Computed properties of Cs2YbBrCl3 (Cmmm)

This crystal was derived from Cs2YbCl4 (I4/mmm) by replacing 25% of the Cl by Br in an ordered pattern, then rearranging the Br and Cl atoms into a pattern of space group Cmmm.

Method
VASP relaxed the cell in HSE06, with PBE PAW potentials (Cl, Br, Cs_sv, Yb_2), a 450 eV cutoff, Gaussian smearing of 0.02 eV, 25% exact exchange screened at 0.2 1/Å, and energies, forces and stresses corrected to twice the k-points along each axis by r2SCAN's change. A copy was also relaxed with r2SCAN (VASP).

Computing times, on virtual CPUs of a shared Intel Xeon server
Method | k-points | One run
HSE06 (VASP) | 2×2×2 | 5.6 min on 8 CPUs
r2SCAN (VASP) | 4×3×4 | 5.6 min on 2 CPUs
mTASK (VASP) | 4×3×4 | 5.7 min on 2 CPUs
DD-RSH-CAM (VASP) | 2×2×2 | 4.4 min on 12 CPUs
One run is the wall time to compute the 14-atom cell from scratch, at fixed geometry with those k-points, plus any analysis of its bands, orbitals and charges, which differs between methods. One run of DD-RSH-CAM (VASP) leaves out the run for its permittivity. Semilocal runs correct the energies, forces and stresses of HSE06 (VASP) for a coarse k-mesh, and a single run's time leaves them out.

The formation energy's elemental references include the Br2 molecule. HSE06: The 4f electrons are frozen in the core as in Yb2+, so there are no 4f levels or moments. r2SCAN: The 4f electrons are frozen in the core as in Yb2+, so there are no 4f levels or moments. HSE06 (VASP): With the Yb_2 pseudopotential, volumes can be far from those in all-electron runs with the same functional: YbO's is 5% smaller and YbF2's over 10% smaller, while YbS's is 4% larger. r2SCAN (VASP): With the Yb_2 pseudopotential, volumes can be far from those in all-electron runs with the same functional: YbO's is 5% smaller and YbF2's over 10% smaller, while YbS's is 4% larger. The HSE06 k-mesh is coarse, which can put its gap about 0.05 eV off.

Properties
Method | Band gap (eV) | Formation energy (eV/atom) | Volume per atom (Å³)
HSE06 | 6.04 | n/a | 36.76
r2SCAN | 5.56 | −2.538 | 35.87

In HSE06 the gap is nearly direct in this ordered cell; the valence edge is mainly Br p; the conduction edge is mainly Cl s, Cs s and Yb s. mTASK in the program VASP disagrees on the band gap, giving 8.18 eV. The hybrid DD-RSH-CAM in the program VASP disagrees on the band gap, giving 7.95 eV.

Stability
At 0 K, PBEsol in the program VASP finds no imaginary vibration at the zone centre.

Structure
The crystal is orthorhombic (Cmmm). Its primitive cell in POSCAR format:
Cs2YbBrCl3
1.0
5.3753 5.3753 0
5.3766 -5.3766 0
-2.6876 -2.6876 -8.9026
Cl Br Cs Yb
6 2 4 2
Direct
0.7516 0.2505 0
0.2484 0.7495 0
0.7516 0.7495 0
0.2484 0.2505 0
0.3475 0.5 0.695
0.6525 0.5 0.305
0.8388 0 0.6777
0.1612 0 0.3223
0.638 0 0.2761
0.1458 0.5 0.2917
0.8542 0.5 0.7083
0.362 0 0.7239
0 0 0
0.5 0.5 0